Relaxed structures: PdTa2S5Se

Sheets with different numbers of layers were taken from layered PdTa2S5Se, stacked as in the bulk. Each sheet stands free in vacuum, and its atoms and in-plane lattice relaxed.

A sheet of PdTa2S5Se (Cm), 1 layer, relaxed in PBE+D3(BJ) (GPAW):
9
Lattice="9.2714 -0.0073 0 -0.5703 3.2088 0 0 0 16.5792" pbc="T T F"
S 1.478 0.263 6.477
Se 6.759 2.856 6.859
S 4.352 0.773 7.048
Ta 2.403 2.082 7.894
Pd 0.022 0.004 8.293
Ta 6.267 1.114 8.764
S 1.941 0.345 9.616
S 4.334 2.425 9.613
S 7.249 2.943 10.11

A sheet of PdTa2S5Se (Cm), 2 layers, relaxed in PBE+D3(BJ) (GPAW):
18
Lattice="9.2813 -0.0038 0 -0.5697 3.2056 0 0 0 22.3482" pbc="T T F"
S 1.472 0.262 6.466
Se 6.771 2.857 6.831
S 4.344 0.772 7.022
Ta 2.399 2.08 7.88
Pd 0.017 0.003 8.281
Ta 6.263 1.113 8.727
S 1.939 0.345 9.601
S 4.333 2.424 9.589
S 7.239 2.94 10.07
S 0.069 1.666 12.274
Se 5.905 1.05 12.664
S 2.939 2.176 12.835
Ta 1.562 0.278 13.683
Pd 7.882 1.401 14.076
Ta 4.847 2.515 14.563
S 3.483 0.619 15.411
S 0.519 1.746 15.403
S 6.412 1.14 15.897
